Relaxed structures: TiCu

Hydrostatic pressure was applied to TiCu. The atoms and the lattice relaxed at each pressure.

TiCu (P4/nmm), at 3 GPa, relaxed in PBEsol (VASP):
{"group": "P4/nmm", "origin": 2, "cell": {"a": 3.056, "c": 5.806}, "sites": [["Cu", "2c", 0.25, 0.25, 0.8902], ["Ti", "2c", 0.25, 0.25, 0.3553]]}

TiCu (P4/nmm), at 3 GPa, relaxed in LDA (CP2K):
{"group": "P4/nmm", "origin": 2, "cell": {"a": 3.037, "c": 5.728}, "sites": [["Cu", "2c", 0.25, 0.25, 0.8894], ["Ti", "2c", 0.25, 0.25, 0.3547]]}

TiCu (P4/nmm), at 6 GPa, relaxed in PBEsol (VASP):
{"group": "P4/nmm", "origin": 2, "cell": {"a": 3.037, "c": 5.774}, "sites": [["Cu", "2c", 0.25, 0.25, 0.8901], ["Ti", "2c", 0.25, 0.25, 0.3554]]}

TiCu (P4/nmm), at 6 GPa, relaxed in LDA (CP2K):
{"group": "P4/nmm", "origin": 2, "cell": {"a": 3.019, "c": 5.699}, "sites": [["Cu", "2c", 0.25, 0.25, 0.8893], ["Ti", "2c", 0.25, 0.25, 0.3549]]}

TiCu (P4/nmm), at 12 GPa, relaxed in PBEsol (VASP):
{"group": "P4/nmm", "origin": 2, "cell": {"a": 3.002, "c": 5.717}, "sites": [["Cu", "2c", 0.25, 0.25, 0.89], ["Ti", "2c", 0.25, 0.25, 0.3558]]}

TiCu (P4/nmm), at 12 GPa, relaxed in LDA (GPAW):
{"group": "P4/nmm", "origin": 2, "cell": {"a": 2.978, "c": 5.654}, "sites": [["Cu", "2c", 0.25, 0.25, 0.8901], ["Ti", "2c", 0.25, 0.25, 0.3555]]}

TiCu (P4/nmm), at 12 GPa, relaxed in r2SCAN (VASP):
{"group": "P4/nmm", "origin": 2, "cell": {"a": 3.027, "c": 5.742}, "sites": [["Cu", "2c", 0.25, 0.25, 0.8906], ["Ti", "2c", 0.25, 0.25, 0.3548]]}
